Relaxed structures: Ir3Co4

The amount of Ru in Ir3Co4 was varied, by putting it in place of one Co atom (site 3 of 4) in cells of 28 and 7 atoms. In each cell the atoms and the lattice relaxed.

Ru substituting for Co (site 3 of 4) in Ir3Co4 (R3m), 6.25% Ru, spin-polarized, relaxed in PBEsol:
{"group": "R3m", "cell": {"a": 5.248, "c": 43.482}, "sites": [["Co", "3a", 0, 0, 0.4292], ["Co", "3a", 0, 0, 0.5706], ["Co", "3a", 0, 0, 0.7173], ["Co", "9b", 0, 0.5, 0.1401], ["Co", "9b", 0.0018, 0.5009, 0.5703], ["Co", "9b", 0.0104, 0.5052, 0.4282], ["Co", "9b", 0.1671, 0.3342, 0.0513], ["Ir", "3a", 0, 0, 0.0034], ["Ir", "3a", 0, 0, 0.284], ["Ir", "3a", 0, 0, 0.8558], ["Ir", "9b", 0.0005, 0.5002, 0.0032], ["Ir", "9b", 0.1668, 0.3336, 0.6177], ["Ir", "9b", 0.1676, 0.3351, 0.1891], ["Ru", "3a", 0, 0, 0.1398]]}

Ru substituting for Co (site 3 of 4) in Ir3Co4 (R3m), 25% Ru, spin-polarized, relaxed in PBEsol:
7
Lattice="1.3202 2.2866 0 -1.3202 2.2866 0 0 -1.5244 14.6325" pbc="T T T"
Ir 0 3.049 2.135
Co 0 1.524 4.188
Ir 0 0 6.271
Ru 0 3.049 8.473
Co 0 1.524 10.532
Co 0 0 12.427
Ir 0 3.049 14.504
